Relaxed structures: LaPd2Au

Films of LaPd2Au with (001) faces were cut to different thicknesses. Each has the bulk's composition, and bare surfaces. Indices refer to the conventional cell of the ordered crystal (Pmma). The in-plane lattice was held at the bulk's, and all atoms relaxed.

LaPd2Au (Pmma), relaxed in PBEsol:
{"group": "Pmma", "cell": {"a": 5.342, "b": 4.353, "c": 6.847}, "sites": [["Au", "2f", 0.25, 0.5, 0.3748], ["La", "2e", 0.25, 0, 0.7055], ["Pd", "2b", 0, 0.5, 0], ["Pd", "2e", 0.25, 0, 0.1322]]}

The (001) surface of LaPd2Au (Pmma), 6.8 Å film, relaxed in r2SCAN:
8
Lattice="5.4038 0 0 0 4.3743 0 0 0 18.131" pbc="T T F"
Au 4.053 2.187 6.551
La 1.351 0 7.037
Pd 4.053 0 8.156
Pd 0 2.187 9.066
Pd 2.702 2.187 9.066
Pd 1.351 0 9.975
La 4.053 0 11.094
Au 1.351 2.187 11.58

The (001) surface of LaPd2Au (Pmma), 6.8 Å film, relaxed in PBEsol:
8
Lattice="5.3424 0 0 0 4.3523 0 0 0 18.131" pbc="T T F"
Au 4.007 2.176 6.584
La 1.336 0 7.052
Pd 4.007 0 8.164
Pd 0 2.176 9.066
Pd 2.671 2.176 9.066
Pd 1.336 0 9.967
La 4.007 0 11.079
Au 1.336 2.176 11.547

The (001) surface of LaPd2Au (Pmma), 13.7 Å film, relaxed in r2SCAN:
16
Lattice="5.4038 0 0 0 4.3743 0 0 0 24.9771" pbc="T T F"
Au 4.053 2.187 6.47
La 1.351 0 6.989
Pd 4.053 0 8.066
Pd 0.015 2.187 8.961
Pd 2.687 2.187 8.961
Pd 1.351 0 9.924
La 4.053 0 11.05
Au 1.351 2.187 11.605
Au 4.053 2.187 13.373
La 1.351 0 13.927
Pd 4.053 0 15.053
Pd 2.717 2.187 16.016
Pd 5.388 2.187 16.016
Pd 1.351 0 16.911
La 4.053 0 17.988
Au 1.351 2.187 18.507

The (001) surface of LaPd2Au (Pmma), 13.7 Å film, relaxed in PBEsol:
16
Lattice="5.3424 0 0 0 4.3523 0 0 0 24.9771" pbc="T T F"
Au 4.007 2.176 6.572
La 1.336 0 7.061
Pd 4.007 0 8.143
Pd 0.013 2.176 9.032
Pd 2.658 2.176 9.032
Pd 1.336 0 9.959
La 4.007 0 11.09
Au 1.336 2.176 11.619
Au 4.007 2.176 13.358
La 1.336 0 13.887
Pd 4.007 0 15.018
Pd 2.684 2.176 15.945
Pd 5.329 2.176 15.945
Pd 1.336 0 16.834
La 4.007 0 17.916
Au 1.336 2.176 18.405

The (001) surface of LaPd2Au (Pmma), 20.5 Å film, relaxed in r2SCAN:
24
Lattice="5.4038 0 0 0 4.3743 0 0 0 31.8231" pbc="T T F"
Au 4.053 2.187 6.412
La 1.351 0 6.91
Pd 4.053 0 8.007
Pd 0.015 2.187 8.906
Pd 2.687 2.187 8.906
Pd 1.351 0 9.849
La 4.053 0 10.983
Au 1.351 2.187 11.547
Au 4.053 2.187 13.296
La 1.351 0 13.881
Pd 4.053 0 14.973
Pd 0 2.187 15.912
Pd 2.702 2.187 15.912
Pd 1.351 0 16.851
La 4.053 0 17.942
Au 1.351 2.187 18.527
Au 4.053 2.187 20.276
La 1.351 0 20.84
Pd 4.053 0 21.975
Pd 2.717 2.187 22.918
Pd 5.389 2.187 22.918
Pd 1.351 0 23.816
La 4.053 0 24.913
Au 1.351 2.187 25.411

The (001) surface of LaPd2Au (Pmma), 20.5 Å film, relaxed in PBEsol:
24
Lattice="5.3424 0 0 0 4.3523 0 0 0 31.8231" pbc="T T F"
Au 4.007 2.176 6.574
La 1.336 0 7.041
Pd 4.007 0 8.144
Pd 0.013 2.176 9.035
Pd 2.658 2.176 9.035
Pd 1.336 0 9.944
La 4.007 0 11.085
Au 1.336 2.176 11.621
Au 4.007 2.176 13.345
La 1.336 0 13.898
Pd 4.007 0 15.001
Pd 0 2.176 15.912
Pd 2.671 2.176 15.912
Pd 1.336 0 16.822
La 4.007 0 17.925
Au 1.336 2.176 18.478
Au 4.007 2.176 20.202
La 1.336 0 20.738
Pd 4.007 0 21.879
Pd 2.684 2.176 22.788
Pd 5.33 2.176 22.788
Pd 1.336 0 23.679
La 4.007 0 24.782
Au 1.336 2.176 25.249
